Relaxed structures: URh2Si2

In URh2Si2, every Si atom was replaced by Ga, Ge or Sn. Each began in the structure of URh2Si2, and the atoms and the lattice relaxed within its symmetry.

URh2Si2 (Fmmm), spin-polarized, relaxed in r2SCAN (our DFT code):
{"group": "Fmmm", "cell": {"a": 5.737, "b": 5.742, "c": 9.971}, "sites": [["Rh", "8f", 0.25, 0.25, 0.25], ["Si", "8i", 0, 0, 0.3799], ["U", "4a", 0, 0, 0]]}

URh2Si2 (Fmmm), spin-polarized, relaxed in HSE06 (our DFT code):
{"group": "Fmmm", "cell": {"a": 5.692, "b": 5.693, "c": 9.989}, "sites": [["Rh", "8f", 0.25, 0.25, 0.25], ["Si", "8i", 0, 0, 0.3796], ["U", "4a", 0, 0, 0]]}

URh2Ge2 (Fmmm), spin-polarized, relaxed in PBEsol (VASP):
{"group": "Fmmm", "cell": {"a": 5.719, "b": 5.726, "c": 10.276}, "sites": [["Ge", "8i", 0, 0, 0.3829], ["Rh", "8f", 0.25, 0.25, 0.25], ["U", "4a", 0, 0, 0]]}
